Cubic Mo6AgPt from first principles

This crystal was built from Mo3Al (Pm-3n) by replacing 50% of the Al by Pt in an ordered pattern, then replacing Al by Ag.

PBEsol: plane-wave DFT (VASP), gave the structure
PET-OMAD-S: machine-learned potential, relaxed for itself
revPBE: plane-wave DFT (GPAW), relaxed for itself

Computing times, on virtual CPUs of a shared server
Method | k-points | One run
PBEsol (VASP) | 7×7×7 | not given
revPBE (GPAW) | 7×7×7 | 85 s on 2 CPUs
r2SCAN (VASP) | 7×7×7 | not given
PET-OMAD-S | n/a | under 1 s on 1 CPU
One run is the wall time to compute the 8-atom cell from scratch, at fixed geometry with those k-points, plus any analysis of its bands, orbitals and charges, which differs between methods.

The density of states is a broadened average over interpolated bands, and can be 20% or more from the value at the Fermi level itself.

The crystal is cubic (Pm-3). Its primitive cell in JSON:
{"lattice_angstrom": [[0.0, -4.9698, 0.0], [4.9698, 0.0, 0.0], [0.0, 0.0, 4.9698]], "species": ["Pt", "Ag", "Mo", "Mo", "Mo", "Mo", "Mo", "Mo"], "fractional": [[0.0, 0.0, 0.0], [0.5, 0.5, 0.5], [0.0, 0.2487, 0.5], [0.0, 0.7513, 0.5], [0.5, 0.0, 0.2487], [0.5, 0.0, 0.7513], [0.2487, 0.5, 0.0], [0.7513, 0.5, 0.0]]}

Method | Formation energy (eV/atom) | Volume per atom (Å³) | Bulk modulus (GPa) | Density of states at E_F (states/eV per atom)
PBEsol | 0.103 | 15.34 | n/a | 0.80
PET-OMAD-S | 0.120 | 15.31 | 254 | n/a
revPBE | 0.136 | 15.99 | n/a | 0.86

It has no band gap in PBEsol, and the states at the Fermi level are mainly Mo d.

At 0 K, PET-OMAD-S finds no imaginary vibration in a supercell of 64 atoms. In PBEsol it is unstable against its elements.